Relaxed structures: AgTlSe

Biaxial strain was applied to AgTlSe in the (010) plane. Positive strain is tensile. The atoms and the rest of the lattice relaxed, so that the only stress is the imposed one.

AgTlSe (Pnma), relaxed in HSE06:
{"group": "Pnma", "cell": {"a": 8.469, "b": 4.662, "c": 7.622}, "sites": [["Ag", "4c", 0.1725, 0.75, 0.4157], ["Se", "4c", 0.1831, 0.25, 0.6027], ["Tl", "4c", 0.0047, 0.75, 0.8177]]}

AgTlSe (Pnma), relaxed in PBEsol:
{"group": "Pnma", "cell": {"a": 8.183, "b": 4.61, "c": 7.438}, "sites": [["Ag", "4c", 0.1743, 0.75, 0.4122], ["Se", "4c", 0.1781, 0.25, 0.5983], ["Tl", "4c", 0.0106, 0.25, 0.1779]]}

AgTlSe (Pnma), -0.8% biaxial strain in the (010) plane, relaxed in HSE06:
{"group": "Pnma", "cell": {"a": 8.394, "b": 4.703, "c": 7.563}, "sites": [["Ag", "4c", 0.1717, 0.75, 0.4164], ["Se", "4c", 0.1821, 0.25, 0.6022], ["Tl", "4c", 0.0033, 0.75, 0.8186]]}

AgTlSe (Pnma), -0.8% biaxial strain in the (010) plane, relaxed in PBEsol:
{"group": "Pnma", "cell": {"a": 8.117, "b": 4.655, "c": 7.379}, "sites": [["Ag", "4c", 0.1742, 0.75, 0.4137], ["Se", "4c", 0.1782, 0.25, 0.5974], ["Tl", "4c", 0.0109, 0.25, 0.1777]]}

AgTlSe (Pnma), -0.8% biaxial strain in the (010) plane, relaxed in r2SCAN:
{"group": "Pnma", "cell": {"a": 8.352, "b": 4.712, "c": 7.501}, "sites": [["Ag", "4c", 0.1731, 0.75, 0.417], ["Se", "4c", 0.1805, 0.25, 0.6013], ["Tl", "4c", 0.0051, 0.25, 0.1806]]}

AgTlSe (Pnma), -1.6% biaxial strain in the (010) plane, relaxed in HSE06:
{"group": "Pnma", "cell": {"a": 8.327, "b": 4.746, "c": 7.502}, "sites": [["Ag", "4c", 0.1708, 0.75, 0.4167], ["Se", "4c", 0.1813, 0.25, 0.6012], ["Tl", "4c", 0.0022, 0.75, 0.8196]]}

AgTlSe (Pnma), -1.6% biaxial strain in the (010) plane, relaxed in PBEsol:
{"group": "Pnma", "cell": {"a": 8.052, "b": 4.702, "c": 7.319}, "sites": [["Ag", "4c", 0.1744, 0.75, 0.4153], ["Se", "4c", 0.178, 0.25, 0.5966], ["Tl", "4c", 0.0111, 0.25, 0.1775]]}

AgTlSe (Pnma), -1.6% biaxial strain in the (010) plane, relaxed in r2SCAN:
{"group": "Pnma", "cell": {"a": 8.284, "b": 4.758, "c": 7.44}, "sites": [["Ag", "4c", 0.1727, 0.75, 0.4183], ["Se", "4c", 0.1799, 0.25, 0.6007], ["Tl", "4c", 0.0062, 0.25, 0.1798]]}

AgTlSe (Pnma), -2.4% biaxial strain in the (010) plane, relaxed in HSE06:
{"group": "Pnma", "cell": {"a": 8.259, "b": 4.79, "c": 7.441}, "sites": [["Ag", "4c", 0.1707, 0.75, 0.4175], ["Se", "4c", 0.1807, 0.25, 0.6003], ["Tl", "4c", 0.0006, 0.75, 0.8201]]}

AgTlSe (Pnma), -2.4% biaxial strain in the (010) plane, relaxed in PBEsol:
{"group": "Pnma", "cell": {"a": 7.987, "b": 4.751, "c": 7.26}, "sites": [["Ag", "4c", 0.1746, 0.75, 0.417], ["Se", "4c", 0.1779, 0.25, 0.5959], ["Tl", "4c", 0.0112, 0.25, 0.1772]]}

AgTlSe (Pnma), -2.4% biaxial strain in the (010) plane, relaxed in r2SCAN:
{"group": "Pnma", "cell": {"a": 8.217, "b": 4.805, "c": 7.38}, "sites": [["Ag", "4c", 0.1724, 0.75, 0.4196], ["Se", "4c", 0.1795, 0.25, 0.6], ["Tl", "4c", 0.0072, 0.25, 0.1792]]}

AgTlSe (Pnma), -2.4% biaxial strain in the (010) plane, other dimensions held, relaxed in HSE06:
{"group": "Pnma", "cell": {"a": 8.259, "b": 4.664, "c": 7.441}, "sites": [["Ag", "4c", 0.1707, 0.75, 0.4169], ["Se", "4c", 0.181, 0.25, 0.6023], ["Tl", "4c", 0.0001, 0.75, 0.8222]]}

AgTlSe (Pnma), -2.4% biaxial strain in the (010) plane, other dimensions held, relaxed in PBEsol:
{"group": "Pnma", "cell": {"a": 7.987, "b": 4.61, "c": 7.26}, "sites": [["Ag", "4c", 0.175, 0.75, 0.414], ["Se", "4c", 0.1773, 0.25, 0.5968], ["Tl", "4c", 0.0105, 0.25, 0.1748]]}

AgTlSe (Pnma), -2.4% biaxial strain in the (010) plane, other dimensions held, relaxed in r2SCAN:
{"group": "Pnma", "cell": {"a": 8.217, "b": 4.669, "c": 7.38}, "sites": [["Ag", "4c", 0.1724, 0.75, 0.4173], ["Se", "4c", 0.1794, 0.25, 0.6013], ["Tl", "4c", 0.0066, 0.25, 0.1767]]}
